Relaxed structures: SnTe

One point defect at a time was put into SnTe: Sn vacancy; F interstitial. The perfect cell has 36 atoms. Its lattice was held, and the atoms relaxed.

SnTe (P-3m1), relaxed in r2SCAN:
{"group": "P-3m1", "cell": {"a": 4.398, "c": 7.867}, "sites": [["Sn", "1a", 0, 0, 0], ["Sn", "1b", 0, 0, 0.5], ["Te", "2d", "1/3", "2/3", 0.2501]]}

SnTe (P-3m1), relaxed in PBEsol:
{"group": "P-3m1", "cell": {"a": 4.32, "c": 7.8}, "sites": [["Sn", "1a", 0, 0, 0], ["Sn", "1b", 0, 0, 0.5], ["Te", "2d", "1/3", "2/3", 0.2501]]}

A neutral Sn vacancy in SnTe (P-3m1), 36-atom cell, relaxed in r2SCAN:
{"group": "R-3m", "cell": {"a": 13.194, "c": 23.601}, "sites": [["Sn", "3b", 0, 0, 0.5], ["Sn", "6c", 0, 0, 0.1516], ["Sn", "6c", 0, 0, 0.3317], ["Sn", "18f", 0, 0.3378, 0], ["Sn", "18g", 0, 0.338, 0.5], ["Te", "18h", 0.1059, 0.553, 0.5803], ["Te", "18h", 0.1093, 0.5546, 0.918], ["Te", "18h", 0.11, 0.2199, 0.5854]]}

A neutral Sn vacancy in SnTe (P-3m1), 36-atom cell, relaxed in PBEsol:
{"group": "R-3m", "cell": {"a": 12.959, "c": 23.399}, "sites": [["Sn", "3b", 0, 0, 0.5], ["Sn", "6c", 0, 0, 0.1567], ["Sn", "6c", 0, 0, 0.3322], ["Sn", "18f", 0, 0.3346, 0], ["Sn", "18g", 0, 0.3376, 0.5], ["Te", "18h", 0.1069, 0.5534, 0.5814], ["Te", "18h", 0.1104, 0.2209, 0.5847], ["Te", "18h", 0.1109, 0.2218, 0.2503]]}

A neutral F interstitial in SnTe (P-3m1), 36-atom cell, relaxed in r2SCAN:
{"group": "R3m", "cell": {"a": 13.194, "c": 23.601}, "sites": [["F", "3a", 0, 0, 0.9069], ["Sn", "9b", 0.2012, 0.1006, 0.9339], ["Sn", "9b", 0.2146, 0.1073, 0.2736], ["Sn", "9b", 0.2202, 0.1101, 0.6052], ["Sn", "9b", 0.2209, 0.4419, 0.4377], ["Sn", "9b", 0.2215, 0.4429, 0.7718], ["Sn", "9b", 0.2218, 0.4437, 0.1079], ["Te", "3a", 0, 0, 0.0371], ["Te", "3a", 0, 0, 0.3724], ["Te", "3a", 0, 0, 0.6987], ["Te", "9b", 0.0881, 0.5441, 0.532], ["Te", "9b", 0.1098, 0.5549, 0.1995], ["Te", "9b", 0.1104, 0.2209, 0.2005], ["Te", "18c", 0.0019, 0.3339, 0.3669]]}

A neutral F interstitial in SnTe (P-3m1), 36-atom cell, relaxed in PBEsol:
{"group": "R3m", "cell": {"a": 12.959, "c": 23.399}, "sites": [["F", "3a", 0, 0, 0.9089], ["Sn", "9b", 0.2056, 0.1028, 0.939], ["Sn", "9b", 0.2179, 0.109, 0.2771], ["Sn", "9b", 0.2208, 0.4416, 0.442], ["Sn", "9b", 0.2209, 0.1104, 0.1094], ["Sn", "9b", 0.2219, 0.111, 0.61], ["Sn", "9b", 0.222, 0.4441, 0.1106], ["Te", "3a", 0, 0, 0.0351], ["Te", "3a", 0, 0, 0.3669], ["Te", "3a", 0, 0, 0.6945], ["Te", "9b", 0.0931, 0.5466, 0.5279], ["Te", "9b", 0.11, 0.555, 0.195], ["Te", "9b", 0.1104, 0.2209, 0.1964], ["Te", "18c", 0.0013, 0.3344, 0.3625]]}
